Relaxed structures: Ga3AlAs2Sb2

One point defect at a time was put into Ga3AlAs2Sb2: Al-on-Sb antisite (next to 4 Ga); As-on-Sb antisite (next to 4 Ga); Sb interstitial. The perfect cell has 32 atoms. Its lattice was held, and the atoms relaxed.

Ga3AlAs2Sb2 (Pm), relaxed in r2SCAN:
{"group": "Pm", "cell": {"a": 7.232, "b": 4.178, "c": 7.244, "beta": 109.39}, "sites": [["Al", "1b", 0.0055, 0.5, 0.5171], ["As", "1a", 0.875, 0, 0.6248], ["As", "1b", 0.3752, 0.5, 0.6251], ["Ga", "1a", 0.5044, 0, 0.5127], ["Ga", "1a", 0.9938, 0, 0.9846], ["Ga", "1b", 0.4959, 0.5, 0.9848], ["Sb", "1a", 0.3744, 0, 0.124], ["Sb", "1b", 0.8758, 0.5, 0.1268]]}

Ga3AlAs2Sb2 (Pm), relaxed in PBEsol:
{"group": "Pm", "cell": {"a": 7.213, "b": 4.169, "c": 7.228, "beta": 109.37}, "sites": [["Al", "1b", 0.0059, 0.5, 0.5176], ["As", "1a", 0.8743, 0, 0.6246], ["As", "1b", 0.3756, 0.5, 0.6248], ["Ga", "1a", 0.5041, 0, 0.5128], ["Ga", "1a", 0.9937, 0, 0.9842], ["Ga", "1b", 0.4959, 0.5, 0.9843], ["Sb", "1a", 0.3745, 0, 0.1243], ["Sb", "1b", 0.876, 0.5, 0.1273]]}

Ga3AlAs2Sb2 (Pm), relaxed in r2SCAN+D3(BJ)-ATM:
{"group": "Pm", "cell": {"a": 7.202, "b": 4.161, "c": 7.215, "beta": 109.39}, "sites": [["Al", "1b", 0.0055, 0.5, 0.5171], ["As", "1a", 0.875, 0, 0.6247], ["As", "1b", 0.3752, 0.5, 0.6248], ["Ga", "1a", 0.5046, 0, 0.513], ["Ga", "1a", 0.9938, 0, 0.9845], ["Ga", "1b", 0.4957, 0.5, 0.9845], ["Sb", "1a", 0.3745, 0, 0.1244], ["Sb", "1b", 0.8757, 0.5, 0.1269]]}

A neutral Al-on-Sb antisite (next to 4 Ga) in Ga3AlAs2Sb2 (Pm), 32-atom cell, relaxed in r2SCAN:
32
Lattice="4.8356 0 6.826 -2.4079 8.3566 6.819 -2.4079 -8.3566 6.819" pbc="T T T"
Ga -1.105 -2.106 3.416
Ga 2.426 0 3.43
Ga -1.105 2.106 3.416
As 1.185 -2.08 4.245
As 1.185 2.08 4.245
Al 1.08 -2.099 6.764
Al 1.08 2.099 6.764
Ga -2.313 -4.174 6.861
Ga -2.32 0 6.872
Ga -2.313 4.174 6.861
Sb 3.612 -2.066 7.63
Sb 3.612 2.066 7.63
As 0.003 -4.187 7.674
As 0.004 0 7.669
As 0.003 4.187 7.674
Ga -0.084 -4.205 10.202
Ga -0.069 0 10.203
Ga -0.084 4.205 10.202
Ga -3.485 -1.95 10.351
Ga -3.485 1.95 10.351
Sb 2.429 -4.235 11.072
As -1.159 -2.096 11.094
Sb 2.428 0 11.087
As -1.159 2.096 11.094
Sb 2.429 4.235 11.072
Al -1.303 -2.07 13.613
Ga -4.672 0 13.553
Al -1.303 2.07 13.613
As -2.415 0 14.493
Sb 1.201 -2.084 14.553
Sb 1.201 2.084 14.553
Al -0.046 0 17.873

A neutral Al-on-Sb antisite (next to 4 Ga) in Ga3AlAs2Sb2 (Pm), 32-atom cell, relaxed in PBEsol:
32
Lattice="4.8273 0 6.8107 -2.4012 8.3377 6.802 -2.4012 -8.3377 6.802" pbc="T T T"
Ga -1.107 -2.106 3.404
Ga 2.405 0 3.42
Ga -1.107 2.106 3.404
As 1.183 -2.074 4.231
As 1.183 2.074 4.231
Al 1.076 -2.094 6.746
Al 1.076 2.094 6.746
Ga -2.308 -4.166 6.842
Ga -2.308 4.166 6.842
Ga -2.317 0 6.858
Sb 3.603 -2.057 7.609
Sb 3.603 2.057 7.609
As 0.005 -4.179 7.658
As 0.005 0 7.655
As 0.005 4.179 7.658
Ga -0.077 -4.199 10.177
Ga -0.061 0 10.179
Ga -0.077 4.199 10.177
Ga -3.466 -1.934 10.331
Ga -3.466 1.934 10.331
Sb 2.43 -4.236 11.043
Sb 2.43 4.236 11.043
As -1.141 -2.093 11.067
Sb 2.427 0 11.062
As -1.141 2.093 11.067
Ga -4.656 0 13.508
Al -1.296 -2.065 13.581
Al -1.296 2.065 13.581
Sb 1.201 -2.083 14.525
As -2.407 0 14.467
Sb 1.201 2.083 14.525
Al -0.055 0 17.828

A neutral Al-on-Sb antisite (next to 4 Ga) in Ga3AlAs2Sb2 (Pm), 32-atom cell, relaxed in r2SCAN+D3(BJ)-ATM:
32
Lattice="4.8172 0 6.7987 -2.398 8.3227 6.7912 -2.398 -8.3227 6.7912" pbc="T T T"
Ga -1.101 -2.097 3.399
Ga 2.414 0 3.415
Ga -1.101 2.097 3.399
As 1.181 -2.071 4.227
As 1.181 2.071 4.227
Al 1.075 -2.089 6.735
Al 1.075 2.089 6.735
Ga -2.303 -4.155 6.834
Ga -2.311 0 6.846
Ga -2.303 4.155 6.834
As 0.005 -4.17 7.644
Sb 3.597 -2.056 7.595
As 0.006 0 7.64
Sb 3.597 2.056 7.595
As 0.005 4.17 7.644
Ga -0.083 -4.188 10.161
Ga -0.068 0 10.162
Ga -0.083 4.188 10.161
Ga -3.469 -1.941 10.314
Ga -3.469 1.941 10.314
Sb 2.42 -4.218 11.026
Sb 2.418 0 11.042
Sb 2.42 4.218 11.026
As -1.15 -2.088 11.051
As -1.15 2.088 11.051
Ga -4.648 0 13.492
Al -1.297 -2.062 13.559
Al -1.297 2.062 13.559
As -2.403 0 14.437
Sb 1.196 -2.076 14.499
Sb 1.196 2.076 14.499
Al -0.049 0 17.798

A neutral As-on-Sb antisite (next to 4 Ga) in Ga3AlAs2Sb2 (Pm), 32-atom cell, relaxed in r2SCAN:
32
Lattice="4.8356 0 6.826 -2.4079 8.3566 6.819 -2.4079 -8.3566 6.819" pbc="T T T"
Ga -1.066 -2.08 3.412
Ga -1.066 2.08 3.412
Al 1.11 -2.09 6.787
Al 1.11 2.09 6.787
Ga -2.317 -4.151 6.875
Ga -2.312 0 6.86
Ga -2.317 4.151 6.875
As 0.009 -4.175 7.676
As 0.011 0 7.676
As 0.009 4.175 7.676
Ga -0.082 -4.154 10.206
Ga -0.08 0 10.208
Ga -0.082 4.154 10.206
Ga -3.599 -1.99 10.309
Ga -3.599 1.99 10.309
As -1.157 -6.274 11.083
Sb 2.435 -4.172 11.092
As -1.243 -2.068 11.083
Sb 2.438 0 11.085
As -1.243 2.068 11.083
Sb 2.435 4.172 11.092
As -1.157 6.274 11.083
Al -1.305 -2.083 13.602
Ga -4.713 0 13.556
Al -1.305 2.083 13.602
Sb 1.231 -6.279 14.456
Sb 1.195 -2.068 14.527
As -2.401 0 14.484
Sb 1.195 2.068 14.527
Sb 1.231 6.279 14.456
Ga -2.374 0 17.047
As 0.018 0 17.914

A neutral As-on-Sb antisite (next to 4 Ga) in Ga3AlAs2Sb2 (Pm), 32-atom cell, relaxed in PBEsol:
32
Lattice="4.8273 0 6.8107 -2.4012 8.3377 6.802 -2.4012 -8.3377 6.802" pbc="T T T"
Ga -1.058 -2.074 3.403
Ga -1.058 2.074 3.403
Al 1.106 -2.086 6.769
Ga -2.303 0 6.843
Al 1.106 2.086 6.769
Ga -2.308 -4.141 6.858
Ga -2.308 4.141 6.858
As 0.011 -4.167 7.662
As 0.013 0 7.662
As 0.011 4.167 7.662
Ga -0.08 -4.144 10.184
Ga -0.079 0 10.185
Ga -0.08 4.144 10.184
Ga -3.588 -1.986 10.286
Ga -3.588 1.986 10.286
As -1.147 -6.261 11.054
Sb 2.432 -4.159 11.064
As -1.237 -2.064 11.052
Sb 2.434 0 11.057
As -1.237 2.064 11.052
Sb 2.432 4.159 11.064
As -1.147 6.261 11.054
Ga -4.696 0 13.523
Al -1.301 -2.078 13.566
Al -1.301 2.078 13.566
Sb 1.229 -6.265 14.419
Sb 1.229 6.265 14.419
Sb 1.192 -2.064 14.493
As -2.393 0 14.453
Sb 1.192 2.064 14.493
Ga -2.363 0 17.007
As 0.021 0 17.871

A neutral As-on-Sb antisite (next to 4 Ga) in Ga3AlAs2Sb2 (Pm), 32-atom cell, relaxed in r2SCAN+D3(BJ)-ATM:
32
Lattice="4.8172 0 6.7987 -2.398 8.3227 6.7912 -2.398 -8.3227 6.7912" pbc="T T T"
Ga -1.059 -2.071 3.398
Ga -1.059 2.071 3.398
Ga -2.306 -4.134 6.847
Al 1.106 -2.081 6.759
Ga -2.301 0 6.832
Al 1.106 2.081 6.759
Ga -2.306 4.134 6.847
As 0.011 -4.158 7.646
As 0.012 0 7.645
As 0.011 4.158 7.646
Ga -0.082 -4.137 10.164
Ga -0.081 0 10.166
Ga -0.082 4.137 10.164
Ga -3.585 -1.982 10.268
Ga -3.585 1.982 10.268
As -1.149 -6.249 11.038
Sb 2.425 -4.154 11.046
As -1.237 -2.06 11.038
Sb 2.427 0 11.039
As -1.237 2.06 11.038
Sb 2.425 4.154 11.046
As -1.149 6.249 11.038
Al -1.299 -2.075 13.547
Ga -4.692 0 13.501
Al -1.299 2.075 13.547
Sb 1.227 -6.254 14.396
As -2.389 0 14.426
Sb 1.227 6.254 14.396
Sb 1.19 -2.06 14.469
Sb 1.19 2.06 14.469
Ga -2.363 0 16.977
As 0.017 0 17.841

A neutral Sb interstitial in Ga3AlAs2Sb2 (Pm), 32-atom cell, relaxed in r2SCAN:
33
Lattice="4.8356 0 6.826 -2.4079 8.3566 6.819 -2.4079 -8.3566 6.819" pbc="T T T"
Ga -0.944 1.985 3.367
As 0.936 -1.973 4.464
Al 1.231 1.833 6.491
Ga -2.334 -4.183 6.824
Ga -2.307 0.02 6.813
Al 0.967 -2.069 6.915
Sb -0.035 4.08 6.957
As -0.019 0.057 7.649
As -0.038 -4.213 7.664
Sb 3.509 -2.023 7.681
As 1.081 4.902 9.206
Ga -0.044 0.157 10.112
Ga -0.039 8.09 10.08
Ga -0.099 -4.216 10.151
Ga -3.303 -2.046 10.222
Ga 3.553 -2.076 10.276
Ga -0.627 4.218 10.626
As -1.03 -6.456 10.863
As -0.996 -1.967 10.912
Sb 2.361 -4.213 11.068
Sb 2.391 0.086 11.057
Sb 2.777 4.14 11.103
As -1.373 1.997 11.182
Al -1.189 -1.96 13.367
Ga -4.742 -0.011 13.623
Al -1.427 2.024 13.667
Ga 2.197 4.172 13.67
Sb 1.205 -6.278 14.438
Sb 1.249 -2.071 14.447
As -2.439 -0.098 14.419
Sb 1.092 2.008 14.486
Ga 1.186 2.032 17.079
Sb 0 -0.129 17.865

A neutral Sb interstitial in Ga3AlAs2Sb2 (Pm), 32-atom cell, relaxed in PBEsol:
33
Lattice="4.8273 0 6.8107 -2.4012 8.3377 6.802 -2.4012 -8.3377 6.802" pbc="T T T"
Ga -0.935 1.977 3.374
As 0.953 -1.982 4.457
Al 1.231 1.824 6.46
Ga -2.33 -4.162 6.812
Ga -2.303 0.025 6.803
Al 0.961 -2.062 6.909
Sb -0.058 4.067 6.91
As -0.02 0.064 7.635
As -0.039 -4.204 7.651
Sb 3.492 -1.99 7.674
As 1.109 4.94 9.131
Ga -0.019 8.029 10.043
Ga -0.097 -4.218 10.13
Ga -0.034 0.155 10.089
Ga -3.295 -2.052 10.213
Ga 3.561 -2.081 10.26
Ga -0.572 4.198 10.585
As -1.006 -6.461 10.819
As -0.979 -1.974 10.878
Sb 2.359 -4.208 11.047
Sb 2.394 0.076 11.037
Sb 2.741 4.123 11.08
As -1.355 1.985 11.153
Al -1.189 -1.954 13.326
Ga -4.744 0.019 13.596
Al -1.428 2.019 13.634
Ga 2.161 4.178 13.651
Sb 1.186 -6.238 14.419
Sb 1.238 -2.06 14.425
As -2.441 -0.101 14.378
Sb 1.082 2.002 14.457
Ga 1.197 2.027 17.043
Sb 0.008 -0.129 17.828

A neutral Sb interstitial in Ga3AlAs2Sb2 (Pm), 32-atom cell, relaxed in r2SCAN+D3(BJ)-ATM:
33
Lattice="4.8172 0 6.7987 -2.398 8.3227 6.7912 -2.398 -8.3227 6.7912" pbc="T T T"
Ga -0.936 1.977 3.356
As 0.937 -1.964 4.448
Al 1.227 1.825 6.461
Ga -2.324 -4.163 6.798
Ga -2.297 0.023 6.786
Al 0.962 -2.059 6.891
Sb -0.044 4.061 6.919
As -0.036 -4.196 7.635
As -0.018 0.06 7.619
Sb 3.493 -2.009 7.651
As 1.08 4.882 9.159
Ga -0.034 8.05 10.036
Ga -0.098 -4.199 10.111
Ga -0.041 0.16 10.071
Ga 3.543 -2.069 10.236
Ga -3.285 -2.039 10.183
Ga -0.62 4.198 10.582
As -1.018 -6.433 10.814
As -0.985 -1.959 10.868
Sb 2.353 -4.197 11.024
Sb 2.384 0.086 11.012
As -1.364 1.985 11.138
Sb 2.763 4.122 11.06
Al -1.184 -1.954 13.313
Ga -4.725 -0.006 13.569
Al -1.424 2.014 13.613
Ga 2.177 4.157 13.615
Sb 1.197 -6.247 14.382
Sb 1.245 -2.06 14.39
As -2.43 -0.1 14.36
Sb 1.085 1.999 14.429
Ga 1.185 2.022 17.012
Sb 0.001 -0.131 17.794
